Relaxed structures: W7Mo

In W7Mo, every Mo atom was replaced by Co, Ta or Re. Each began in the structure of W7Mo, and the atoms and the lattice relaxed within its symmetry.

W7Mo (C2/m), relaxed in optB88-vdW (VASP):
{"group": "C2/m", "cell": {"a": 5.494, "b": 8.987, "c": 5.5, "beta": 109.43}, "sites": [["Mo", "2a", 0, 0, 0], ["W", "2b", 0, 0.5, 0], ["W", "2c", 0, 0, 0.5], ["W", "2d", 0, 0.5, 0.5], ["W", "8j", 0.2497, 0.2501, 0.25]]}

W7Co (C2/m), spin-polarized, not the ground state, relaxed in PBEsol (our DFT code):
{"group": "C2/m", "cell": {"a": 5.404, "b": 8.792, "c": 5.417, "beta": 109.42}, "sites": [["Co", "2a", 0, 0, 0], ["W", "2b", 0, 0.5, 0], ["W", "2c", 0, 0, 0.5], ["W", "2d", 0, 0.5, 0.5], ["W", "8j", 0.2488, 0.2482, 0.7522]]}

W7Re (C2/m), relaxed in PBEsol (our DFT code) (doubtful: the k-mesh, or the interpolation on it, may be too coarse):
{"group": "C2/m", "cell": {"a": 5.439, "b": 8.9, "c": 5.452, "beta": 109.49}, "sites": [["Re", "2a", 0, 0, 0], ["W", "2b", 0, 0.5, 0], ["W", "2c", 0, 0, 0.5], ["W", "2d", 0, 0.5, 0.5], ["W", "8j", 0.2496, 0.2491, 0.7502]]}

W7Re (C2/m), relaxed in optB88-vdW (VASP) (doubtful: the k-mesh, or the interpolation on it, may be too coarse):
{"group": "C2/m", "cell": {"a": 5.481, "b": 8.968, "c": 5.495, "beta": 109.5}, "sites": [["Re", "2a", 0, 0, 0], ["W", "2b", 0, 0.5, 0], ["W", "2c", 0, 0, 0.5], ["W", "2d", 0, 0.5, 0.5], ["W", "8j", 0.2494, 0.2489, 0.7501]]}

W7Co (C2/m), held on the lattice of W7Mo, spin-polarized, relaxed in r2SCAN (our DFT code):
{"group": "C2/m", "cell": {"a": 5.482, "b": 8.956, "c": 5.486, "beta": 109.48}, "sites": [["Co", "2a", 0, 0, 0], ["W", "2b", 0, 0.5, 0], ["W", "2c", 0, 0, 0.5], ["W", "2d", 0, 0.5, 0.5], ["W", "8j", 0.2489, 0.2482, 0.752]]}

W7Co (C2/m), held on the lattice of W7Mo, spin-polarized, relaxed in PBEsol (our DFT code):
{"group": "C2/m", "cell": {"a": 5.455, "b": 8.919, "c": 5.456, "beta": 109.44}, "sites": [["Co", "2a", 0, 0, 0], ["W", "2b", 0, 0.5, 0], ["W", "2c", 0, 0, 0.5], ["W", "2d", 0, 0.5, 0.5], ["W", "8j", 0.2485, 0.2479, 0.752]]}
